Relaxed structures: Ag2CO3

Films of Ag2CO3 with (001) faces were cut to different thicknesses. Each has the bulk's composition, and bare surfaces. The in-plane lattice was held at the bulk's, and all atoms relaxed.

Ag2CO3 (P21/m), relaxed in PBE (VASP):
{"group": "P2_1/m", "cell": {"a": 3.351, "b": 9.747, "c": 5.061, "beta": 98.01}, "sites": [["Ag", "4f", 0.2406, 0.569, 0.2012], ["C", "2e", 0.1854, 0.25, 0.2805], ["O", "2e", 0.0158, 0.75, 0.9614], ["O", "4f", 0.2835, 0.135, 0.4006]]}

The (001) surface of Ag2CO3 (P21/m), 5.0 Å film, relaxed in PBE (VASP):
12
Lattice="3.3511 0 0 0 9.7473 0 0 0 17.0161" pbc="T T F"
O 1.81 6.21 6.755
O 1.81 8.411 6.755
C 2.089 7.31 7.344
Ag 2.038 0.617 7.47
Ag 2.038 4.257 7.47
O 2.65 2.437 8.432
O 2.643 7.31 8.584
Ag 3.255 5.49 9.546
Ag 3.255 9.131 9.546
C 3.204 2.437 9.672
O 0.132 1.336 10.261
O 0.132 3.537 10.261

The (001) surface of Ag2CO3 (P21/m), 10.0 Å film, relaxed in PBE (VASP):
24
Lattice="3.3511 0 0 0 9.7473 0 0 0 22.0272" pbc="T T F"
O 2.538 6.202 6.531
O 2.538 8.419 6.531
C 2.392 7.31 7.163
Ag 2.945 0.51 7.438
Ag 2.945 4.363 7.438
O 0.09 2.437 8.311
O 2.094 7.31 8.475
Ag 1.259 5.538 9.471
Ag 1.259 9.083 9.471
C 0.415 2.437 9.605
O 0.563 1.316 10.223
O 0.563 3.557 10.223
O 0.675 6.19 11.804
O 0.675 8.431 11.804
C 0.823 7.31 12.422
Ag 3.33 0.664 12.556
Ag 3.33 4.21 12.556
O 2.494 2.437 13.552
O 1.147 7.31 13.716
Ag 1.644 5.384 14.59
Ag 1.644 9.237 14.59
C 2.197 2.437 14.864
O 2.05 1.329 15.497
O 2.05 3.545 15.497

The (001) surface of Ag2CO3 (P21/m), 15.0 Å film, relaxed in PBE (VASP):
36
Lattice="3.3511 0 0 0 9.7473 0 0 0 27.0383" pbc="T T F"
O 1.794 6.198 6.588
O 1.794 8.422 6.588
C 2.073 7.31 7.174
Ag 2.117 0.533 7.532
Ag 2.117 4.34 7.532
O 2.605 7.31 8.398
O 2.629 2.437 8.506
Ag 0.168 5.639 9.508
Ag 0.168 8.982 9.508
C 3.122 2.437 9.748
O 0.002 1.319 10.348
O 0.002 3.554 10.348
O 1.273 6.194 11.571
O 1.273 8.427 11.571
C 1.518 7.31 12.173
Ag 1.323 0.679 12.462
Ag 1.323 4.194 12.462
O 2.02 7.31 13.387
O 1.864 2.437 13.652
Ag 2.561 5.553 14.576
Ag 2.561 9.068 14.576
C 2.366 2.437 14.865
O 2.611 1.32 15.467
O 2.611 3.554 15.467
O 0.531 6.193 16.69
O 0.531 8.428 16.69
C 0.762 7.31 17.291
Ag 0.365 0.765 17.53
Ag 0.365 4.109 17.53
O 1.255 7.31 18.533
O 1.279 2.437 18.64
Ag 1.767 5.407 19.506
Ag 1.767 9.214 19.506
C 1.811 2.437 19.865
O 2.09 1.325 20.45
O 2.09 3.549 20.45
